Crystal record: Rb2HgF6 (Fm-3m)

This crystal was built from Cs2HgF6 (Fm-3m) by replacing Cs by Rb.

Method
The geometry is from r2SCAN (VASP, 520 eV cutoff) under symmetry constraints. Values from PBEsol (VASP) and the machine-learned potential PET-MAD-S 1.6 follow a separate relaxation.

Computing times, on virtual CPUs of a shared Intel Xeon server
Method | k-points | One run
r2SCAN (VASP) | 7×7×7 | 4 min on 2 CPUs
PBEsol (VASP) | 7×7×7 | 3.1 min on 1 CPU
MS0 (VASP) | 7×7×7 | 4.4 min on 2 CPUs
PET-MAD-S 1.6 | n/a | under 1 s on 1 CPU
One run is the wall time to compute the 9-atom cell from scratch, at fixed geometry with those k-points, plus any analysis of its bands, orbitals and charges, which differs between methods.

Optical values are for the mean permittivity over polarisations, from direct transitions, broadened by 0.1 eV or more, and lack excitons, local fields and phonons. They have a k-mesh of their own (10×10×10), which can leave them a few per cent off. In tests on transparent crystals, the index at 589 nm was typically 11% too high in PBEsol and 6% too high in r2SCAN. In tests on known crystals, the index and extinction at 193 nm were typically 0.1 off, and at times 0.6.

Structure
The crystal is cubic (Fm-3m). Its primitive cell in fractional coordinates:
a, b, c = 6.09, 6.09, 6.09 Å; α, β, γ = 60°, 60°, 60°
F 0.7569 0.2431 0.2431
F 0.2431 0.7569 0.7569
F 0.2431 0.7569 0.2431
F 0.7569 0.2431 0.7569
F 0.2431 0.2431 0.7569
F 0.7569 0.7569 0.2431
Rb 0.25 0.25 0.25
Rb 0.75 0.75 0.75
Hg 0 0 0

Properties
Property | r2SCAN | PBEsol | PET-MAD-S 1.6
Formation energy (eV/atom) | −1.921 | −1.778 | −1.980
Volume per atom (Å³) | 17.74 | 17.90 | 18.06
Reflectance at 589 nm (%) | 16.5 | 4.8 | n/a
Refractive index at 589 nm | 1.52 | 1.39 | n/a
Extinction coefficient at 193 nm | 0.01 | 0.20 | n/a
Bulk modulus (GPa) | n/a | n/a | 17

It has no band gap in r2SCAN, and the states at the Fermi level are mainly F p and Hg d. Local-orbital LDA in the program SIESTA disagrees on the volume per atom, giving 14.94 Å³. MS0 in the program VASP disagrees on the refractive index at 589 nm, giving 2.36. The hybrid HSE06 in the program VASP has no result, as it failed a test of convergence. The hybrid HSE12s in the program VASP has no result, as it failed a test of convergence.

Stability
At 0 K, PET-MAD-S 1.6 finds no imaginary vibration in a supercell of 72 atoms.